Crystal record: Cd6Zn6S9Te2Se (P31m)

This crystal was built from Mg2Zn2S3Se (P3m1; itself made from ZnS by substitution) by replacing Mg by Cd, then replacing 66.7% of the Se by Te in an ordered pattern.

How was it computed?
Structure relaxed by r2SCAN in the program VASP. Also run on that structure: the hybrid HSE06@PBE (GPAW). Relaxed separately: PBEsol (VASP).

Computing times, on virtual CPUs of a shared Intel Xeon server
Method | k-points | One run
r2SCAN (VASP) | 4×4×2 | not given
PBEsol (VASP) | 4×4×2 | not given
HSE06@PBE (GPAW) | 2×2×1 | 2.7 min on 6 CPUs
One run is the wall time to compute the 24-atom cell from scratch, at fixed geometry with those k-points, plus any analysis of its bands, orbitals and charges, which differs between methods.

Spin-orbit coupling is left out of the properties listed below, though the crystal holds Te. The formation energy's elemental references include the S8 molecule.

Where are the atoms?
data_Cd6Zn6S9Te2Se
_symmetry_space_group_name_H-M 'P31m'
_symmetry_Int_Tables_number 157
_cell_length_a 7.071
_cell_length_b 7.071
_cell_length_c 13.401
_cell_angle_alpha 90
_cell_angle_beta 90
_cell_angle_gamma 120
loop_
_atom_site_label
_atom_site_fract_x
_atom_site_fract_y
_atom_site_fract_z
Cd1 0.3333 0.6667 0.5053
Cd2 0 0 0.5082
Cd3 0.3333 0.6667 0.984
Cd4 0 0 0.9951
S1 0 0.6709 0.9191
S2 0 0.331 0.4377
S3 0.3333 0.6667 0.6958
S4 0 0 0.6967
Zn1 0 0.6678 0.7453
Zn2 0 0.3178 0.2644
Te1 0.3333 0.6667 0.1926
Se1 0 0 0.195

What does the calculation predict?
Band gap (eV): r2SCAN gives 1.17, HSE06@PBE gives 1.55, PBEsol gives 0.64
Formation energy (eV/atom): r2SCAN gives −0.783, PBEsol gives −0.612
Volume per atom (Å³): r2SCAN gives 24.18, PBEsol gives 23.65
Harmonic-mean electron mass (m_e): r2SCAN gives 0.158, PBEsol gives 0.117

In r2SCAN the gap is direct in this ordered cell; the valence edge is mainly Te p and Se p; the conduction edge is mainly S s, Zn s and Cd s.

What is known of its stability?
At 0 K, the machine-learned potential MACE-MPA-0 finds no imaginary vibration at the zone centre.